Relaxed structures: MnNiPI

In MnNiPI, every Ni atom was replaced by Cd or Hg. Each began in the structure of MnNiPI, and the atoms and the lattice relaxed within its symmetry.

MnNiPI (P3m1), spin-polarized, unstable to distortion according to a learned potential, relaxed in PBE (GPAW):
{"group": "P3m1", "cell": {"a": 3.617, "c": 6.549}, "sites": [["I", "1c", "2/3", "1/3", 0.2437], ["Mn", "1b", "1/3", "2/3", 0.9404], ["Ni", "1b", "1/3", "2/3", 0.5798], ["P", "1a", 0, 0, 0.7361]]}

MnCdPI (P3m1), held on the lattice of MnNiPI, spin-polarized, relaxed in PBE (GPAW):
{"group": "P3m1", "cell": {"a": 3.617, "c": 6.55}, "sites": [["Cd", "1b", "1/3", "2/3", 0.5423], ["I", "1c", "2/3", "1/3", 0.2207], ["Mn", "1b", "1/3", "2/3", 0.9416], ["P", "1a", 0, 0, 0.7953]]}
